Relaxed structures: GaS2

Sheets with different numbers of (010) layers were taken from layered GaS2, stacked as in the bulk. Each sheet stands free in vacuum, and its atoms and in-plane lattice relaxed.

A sheet of GaS2 (P-1), 1 layer, relaxed in HSE06+D3 (VASP):
6
Lattice="3.6656 0.0432 0 -0.8639 7.4134 0 0 0 15.7086" pbc="T T F"
S 2.047 2.633 6.466
S 2.214 6.438 7.003
Ga 0.227 1.963 7.757
Ga 2.063 4.458 7.952
S -0.789 7.396 8.705
S 0.242 3.788 9.242

A sheet of GaS2 (P-1), 1 layer, relaxed in rVV10 (our DFT code):
6
Lattice="3.7034 0.0959 0 -0.7671 7.4718 0 0 0 15.7086" pbc="T T F"
S 2.118 2.679 6.44
S 2.313 6.55 6.979
Ga 0.291 1.971 7.765
Ga 2.113 4.544 7.944
S -0.676 7.436 8.73
S 0.286 3.836 9.269

A sheet of GaS2 (P-1), 1 layer, relaxed in r2SCAN+D3(BJ) (our DFT code):
6
Lattice="3.6536 0.0888 0 -0.768 7.3499 0 0 0 15.7086" pbc="T T F"
S 2.084 2.631 6.463
S 2.275 6.433 6.992
Ga 0.28 1.945 7.762
Ga 2.082 4.459 7.946
S -0.682 7.321 8.716
S 0.278 3.773 9.245

A sheet of GaS2 (P-1), 2 layers, relaxed in HSE06+D3 (VASP):
12
Lattice="3.6731 0.0247 0 -0.9039 7.4337 0 0 0 20.5008" pbc="T T F"
S 2.04 2.689 6.273
S 2.227 6.511 6.778
Ga 0.209 2.037 7.565
Ga 2.049 4.535 7.728
S 0.136 0.036 8.484
S 0.219 3.886 9.018
S 1.534 1.502 11.483
S 1.617 5.351 12.016
Ga 3.377 0.877 12.773
Ga 1.544 3.351 12.936
S 2.295 6.336 13.723
S -0.288 2.698 14.228

A sheet of GaS2 (P-1), 2 layers, relaxed in rVV10 (our DFT code):
12
Lattice="3.7219 0.0501 0 -0.8651 7.518 0 0 0 20.5008" pbc="T T F"
S 2.061 2.693 6.433
S 2.333 6.585 6.894
Ga 0.206 2.025 7.761
Ga 2.04 4.6 7.875
S -0.643 7.488 8.654
S 0.191 3.939 9.206
S 1.622 1.526 11.295
S 1.591 5.495 11.847
Ga 3.495 0.916 12.626
Ga 1.607 3.44 12.74
S 2.337 6.449 13.607
S -0.248 2.772 14.068

A sheet of GaS2 (P-1), 2 layers, relaxed in r2SCAN+D3(BJ) (our DFT code):
12
Lattice="3.6649 0.0509 0 -0.8484 7.3812 0 0 0 20.5008" pbc="T T F"
S 2.041 2.649 6.417
S 2.293 6.473 6.878
Ga 0.217 2.001 7.722
Ga 2.026 4.516 7.843
S -0.655 7.367 8.615
S 0.207 3.872 9.148
S 1.581 1.495 11.353
S 1.594 5.381 11.886
Ga 3.426 0.902 12.657
Ga 1.57 3.367 12.779
S 2.311 6.326 13.623
S -0.254 2.718 14.084

A sheet of GaS2 (P-1), 3 layers, relaxed in HSE06+D3 (VASP):
18
Lattice="3.6733 0.0197 0 -0.914 7.4344 0 0 0 25.2929" pbc="T T F"
S 2.048 2.735 6.105
S 2.23 6.558 6.608
Ga 0.215 2.087 7.399
Ga 2.057 4.582 7.558
S 0.149 0.086 8.316
S 0.226 3.938 8.848
S 1.537 1.56 11.288
S 1.644 5.424 11.792
Ga 3.376 0.942 12.581
Ga 1.536 3.428 12.712
S 2.354 6.381 13.501
S -0.299 2.79 14.005
S 1.013 0.413 16.445
S 1.09 4.265 16.977
Ga 1.941 7.223 17.735
Ga 1.024 2.264 17.894
S 1.768 5.246 18.685
S 2.864 1.635 19.188

A sheet of GaS2 (P-1), 3 layers, relaxed in rVV10 (our DFT code):
18
Lattice="3.7324 0.0293 0 -0.91 7.5475 0 0 0 25.2929" pbc="T T F"
S 2.055 2.667 6.438
S 2.289 6.576 6.906
Ga 0.19 2.011 7.765
Ga 2.04 4.578 7.874
S -0.7 7.506 8.666
S 0.179 3.931 9.2
S 1.588 1.551 11.287
S 1.643 5.545 11.763
Ga 3.454 0.947 12.621
Ga 1.549 3.504 12.672
S 2.449 6.453 13.53
S -0.318 2.871 14.006
S 1.091 0.49 16.093
S 1.06 4.463 16.627
Ga 2.052 7.42 17.419
Ga 1.079 2.411 17.528
S 1.803 5.422 18.387
S 2.947 1.784 18.855

A sheet of GaS2 (P-1), 3 layers, relaxed in r2SCAN+D3(BJ) (our DFT code):
18
Lattice="3.6699 0.0351 0 -0.8819 7.3995 0 0 0 25.2929" pbc="T T F"
S 2.035 2.643 6.363
S 2.258 6.477 6.829
Ga 0.205 2.004 7.668
Ga 2.025 4.512 7.787
S -0.699 7.391 8.567
S 0.198 3.878 9.089
S 1.558 1.527 11.304
S 1.644 5.432 11.774
Ga 3.397 0.942 12.613
Ga 1.529 3.431 12.68
S 2.4 6.34 13.519
S -0.302 2.81 13.989
S 1.058 0.46 16.204
S 1.073 4.346 16.726
Ga 2.019 7.26 17.506
Ga 1.051 2.334 17.625
S 1.785 5.295 18.464
S 2.891 1.73 18.93
